Computed properties of Cd3PBi (Cmme)

Cd3PBi was built from Cd3PAs (Cmme; itself made from Cd3As2 by substitution) by replacing As by Bi.

We optimised the atoms and lattice with plane-wave PBEsol in VASP, keeping the symmetry. For comparison we relaxed it with the machine-learned potential PET-OMat-S.

Computing times, on virtual CPUs of a shared server
Method | k-points | One run
PBEsol (VASP) | 5×5×5 | 3.3 min on 2 CPUs
r2SCAN (VASP) | 5×5×5 | 6.8 min on 4 CPUs
PET-OMat-S | n/a | under 1 s on 1 CPU
One run is the wall time to compute the 10-atom cell from scratch, at fixed geometry with those k-points, plus any analysis of its bands, orbitals and charges, which differs between methods.

An atom moved by 0.9 Å as the cell relaxed, so its bonds may not be those that it was built with. The cell's proportions changed by 32% as it relaxed. A machine-learned potential finds that this structure, once disturbed, distorts and gains at least 53 meV per atom. The density of states is a broadened average over interpolated bands, and can be 20% or more from the value at the Fermi level itself. The formation energy's elemental references include orthorhombic P.

The crystal is orthorhombic (Cmme). Its primitive cell in fractional coordinates:
a, b, c = 6.546, 6.546, 6.338 Å; α, β, γ = 90°, 90°, 108.16°
P 0 0 0
P 0.5 0.5 0
Bi 0 0.5 0.5
Bi 0.5 0 0.5
Cd 0.75 0.75 0.2741
Cd 0.25 0.75 0.9198
Cd 0.25 0.25 0.7259
Cd 0.75 0.25 0.0802
Cd 0.75 0.75 0.7259
Cd 0.25 0.25 0.2741

Formation energy (eV/atom): PBEsol gives 0.145, PET-OMat-S gives 0.108
Volume per atom (Å³): PBEsol gives 25.81, PET-OMat-S gives 27.76
Bulk modulus (GPa): PET-OMat-S gives 38
Density of states at E_F (states/eV per atom): PBEsol gives 0.34

It has no band gap in PBEsol. With 6×6×6 k-points in place of 5×5×5, PBEsol gives a density of states at E_F of 0.29 states/eV per atom.

At 0 K, PET-OMat-S finds it unstable, with imaginary vibration at the zone centre (down to 70i cm⁻¹). In PBEsol it is unstable against its elements.